Relaxed structures: TiS

In TiS, every S atom was replaced by O or Se. Each began in the structure of TiS, and the atoms and the lattice relaxed within its symmetry.

TiS (P-6m2), relaxed in PW91 (SIESTA):
{"group": "P-6m2", "cell": {"a": 3.278, "c": 3.235}, "sites": [["S", "1b", 0, 0, 0.5], ["Ti", "1e", "2/3", "1/3", 0]]}

TiO (P-6m2), relaxed in r2SCAN (our DFT code):
{"group": "P-6m2", "cell": {"a": 2.804, "c": 2.818}, "sites": [["O", "1b", 0, 0, 0.5], ["Ti", "1e", "2/3", "1/3", 0]]}

TiO (P-6m2), relaxed in PBE (VASP):
{"group": "P-6m2", "cell": {"a": 2.827, "c": 2.836}, "sites": [["O", "1b", 0, 0, 0.5], ["Ti", "1e", "2/3", "1/3", 0]]}

TiO (P-6m2), relaxed in r2SCAN+rVV10 (VASP):
{"group": "P-6m2", "cell": {"a": 2.803, "c": 2.821}, "sites": [["O", "1b", 0, 0, 0.5], ["Ti", "1e", "2/3", "1/3", 0]]}

TiO (P-6m2), relaxed in PW91 (SIESTA):
{"group": "P-6m2", "cell": {"a": 2.826, "c": 2.832}, "sites": [["O", "1b", 0, 0, 0.5], ["Ti", "1e", "2/3", "1/3", 0]]}

TiSe (P-6m2), relaxed in PBE (VASP):
{"group": "P-6m2", "cell": {"a": 3.425, "c": 3.397}, "sites": [["Se", "1b", 0, 0, 0.5], ["Ti", "1e", "2/3", "1/3", 0]]}

TiSe (P-6m2), relaxed in PW91 (SIESTA):
{"group": "P-6m2", "cell": {"a": 3.453, "c": 3.426}, "sites": [["Se", "1b", 0, 0, 0.5], ["Ti", "1e", "2/3", "1/3", 0]]}

TiSe (P-6m2), held on the lattice of TiS, relaxed in r2SCAN (our DFT code):
{"group": "P-6m2", "cell": {"a": 3.266, "c": 3.212}, "sites": [["Se", "1b", 0, 0, 0.5], ["Ti", "1e", "2/3", "1/3", 0]]}

TiSe (P-6m2), held on the lattice of TiS, relaxed in PBEsol (our DFT code):
{"group": "P-6m2", "cell": {"a": 3.221, "c": 3.185}, "sites": [["Se", "1b", 0, 0, 0.5], ["Ti", "1e", "2/3", "1/3", 0]]}

TiSe (P-6m2), held on the lattice of TiS, relaxed in PBE (VASP):
{"group": "P-6m2", "cell": {"a": 3.268, "c": 3.221}, "sites": [["Se", "1b", 0, 0, 0.5], ["Ti", "1e", "2/3", "1/3", 0]]}

TiSe (P-6m2), held on the lattice of TiS, relaxed in r2SCAN+rVV10 (VASP):
{"group": "P-6m2", "cell": {"a": 3.257, "c": 3.211}, "sites": [["Se", "1b", 0, 0, 0.5], ["Ti", "1e", "2/3", "1/3", 0]]}

TiSe (P-6m2), held on the lattice of TiS, relaxed in PW91 (SIESTA):
{"group": "P-6m2", "cell": {"a": 3.278, "c": 3.235}, "sites": [["Se", "1b", 0, 0, 0.5], ["Ti", "1e", "2/3", "1/3", 0]]}
